Relaxed structures: LiZnP

One point defect at a time was put into LiZnP: Li vacancy; P vacancy; Li-on-Zn antisite. The perfect cell has 24 atoms. Its lattice was held, and the atoms relaxed.

A neutral Li vacancy in LiZnP (F-43m), 24-atom cell, relaxed in PBEsol (VASP):
{"group": "F-43m", "cell": {"a": 11.348}, "sites": [["Li", "4b", 0, 0, 0.5], ["Li", "24g", 0.0016, 0.25, 0.25], ["P", "16e", 0.124, 0.124, 0.124], ["P", "16e", 0.1249, 0.1249, 0.6249], ["Zn", "4c", 0.25, 0.25, 0.25], ["Zn", "4d", 0.25, 0.25, 0.75], ["Zn", "24f", 0, 0, 0.2448]]}

A neutral P vacancy in LiZnP (F-43m), 24-atom cell, spin-polarized, relaxed in PBEsol (VASP):
{"group": "F-43m", "cell": {"a": 11.348}, "sites": [["Li", "16e", 0.1065, 0.1065, 0.8935], ["Li", "16e", 0.1228, 0.1228, 0.3772], ["P", "4b", 0, 0, 0.5], ["P", "24g", 0.0019, 0.25, 0.75], ["Zn", "16e", 0.1261, 0.1261, 0.6261], ["Zn", "16e", 0.1342, 0.1342, 0.1342]]}

A neutral Li-on-Zn antisite in LiZnP (F-43m), 24-atom cell, relaxed in PBEsol (VASP):
{"group": "F-43m", "cell": {"a": 11.348}, "sites": [["Li", "4a", 0, 0, 0], ["Li", "4b", 0, 0, 0.5], ["Li", "4d", 0.25, 0.25, 0.75], ["Li", "24g", 0.0034, 0.25, 0.75], ["P", "16e", 0.1235, 0.1235, 0.6235], ["P", "16e", 0.1251, 0.1251, 0.1251], ["Zn", "4c", 0.25, 0.25, 0.25], ["Zn", "24f", 0, 0, 0.2534]]}
